Relaxed structures: Sn2Ge2SeS2Te

A uniaxial stress strained Sn2Ge2SeS2Te along [001]. Positive strain is tensile. Indices refer to the conventional cell of the ordered crystal (Pm). The atoms and the rest of the lattice relaxed, so that the only stress is the imposed one.

Sn2Ge2SeS2Te (Pm), relaxed in rev-vdW-DF2 (VASP):
{"group": "Pm", "cell": {"a": 4.652, "b": 3.989, "c": 11.161, "beta": 90.09}, "sites": [["Ge", "1a", 0.6107, 0, 0.3826], ["Ge", "1b", 0.3201, 0.5, 0.5991], ["S", "1a", 0.0003, 0, 0.6377], ["S", "1a", 0.5145, 0, 0.1679], ["Se", "1b", 0.976, 0.5, 0.367], ["Sn", "1a", 0.9449, 0, 0.8721], ["Sn", "1b", 0.1438, 0.5, 0.1254], ["Te", "1b", 0.4897, 0.5, 0.8482]]}

Sn2Ge2SeS2Te (Pm), -1.6% uniaxial strain along [001], relaxed in rev-vdW-DF2 (VASP):
{"group": "Pm", "cell": {"a": 4.692, "b": 3.99, "c": 10.982, "beta": 90.09}, "sites": [["Ge", "1a", 0.6118, 0, 0.6139], ["Ge", "1b", 0.3169, 0.5, 0.4051], ["S", "1a", 0.0027, 0, 0.3631], ["S", "1a", 0.5139, 0, 0.8315], ["Se", "1b", 0.9718, 0.5, 0.632], ["Sn", "1a", 0.9414, 0, 0.1259], ["Sn", "1b", 0.1491, 0.5, 0.8765], ["Te", "1b", 0.4925, 0.5, 0.152]]}

Sn2Ge2SeS2Te (Pm), -0.8% uniaxial strain along [001], relaxed in rev-vdW-DF2 (VASP):
{"group": "Pm", "cell": {"a": 4.67, "b": 3.99, "c": 11.071, "beta": 90.03}, "sites": [["Ge", "1a", 0.6107, 0, 0.6158], ["Ge", "1b", 0.319, 0.5, 0.4031], ["S", "1a", 0.0018, 0, 0.3627], ["S", "1a", 0.5141, 0, 0.8318], ["Se", "1b", 0.9737, 0.5, 0.6323], ["Sn", "1a", 0.9436, 0, 0.1269], ["Sn", "1b", 0.146, 0.5, 0.8754], ["Te", "1b", 0.4912, 0.5, 0.152]]}

Sn2Ge2SeS2Te (Pm), +0.8% uniaxial strain along [001], relaxed in rev-vdW-DF2 (VASP):
{"group": "Pm", "cell": {"a": 4.64, "b": 3.988, "c": 11.25, "beta": 90.17}, "sites": [["Ge", "1a", 0.6109, 0, 0.3813], ["Ge", "1b", 0.321, 0.5, 0.6008], ["S", "1a", 0.5148, 0, 0.1681], ["S", "1a", 0.999, 0, 0.6381], ["Se", "1b", 0.978, 0.5, 0.3664], ["Sn", "1a", 0.9457, 0, 0.871], ["Sn", "1b", 0.1422, 0.5, 0.1263], ["Te", "1b", 0.4884, 0.5, 0.848]]}

Sn2Ge2SeS2Te (Pm), +1.6% uniaxial strain along [001], relaxed in rev-vdW-DF2 (VASP):
{"group": "Pm", "cell": {"a": 4.63, "b": 3.986, "c": 11.339, "beta": 90.24}, "sites": [["Ge", "1a", 0.6114, 0, 0.38], ["Ge", "1b", 0.3215, 0.5, 0.6024], ["S", "1a", 0.5153, 0, 0.1682], ["S", "1a", 0.9977, 0, 0.6385], ["Se", "1b", 0.9801, 0.5, 0.3658], ["Sn", "1a", 0.9462, 0, 0.87], ["Sn", "1b", 0.1409, 0.5, 0.1273], ["Te", "1b", 0.4869, 0.5, 0.8478]]}

Sn2Ge2SeS2Te (Pm), +1.6% uniaxial strain along [001], other dimensions held, relaxed in rev-vdW-DF2 (VASP):
{"group": "Pm", "cell": {"a": 4.652, "b": 3.989, "c": 11.339, "beta": 90.09}, "sites": [["Ge", "1a", 0.6123, 0, 0.38], ["Ge", "1b", 0.3212, 0.5, 0.6024], ["S", "1a", 0.515, 0, 0.1684], ["S", "1a", 0.999, 0, 0.6385], ["Se", "1b", 0.9792, 0.5, 0.3658], ["Sn", "1a", 0.9438, 0, 0.8699], ["Sn", "1b", 0.1429, 0.5, 0.1275], ["Te", "1b", 0.4867, 0.5, 0.8475]]}
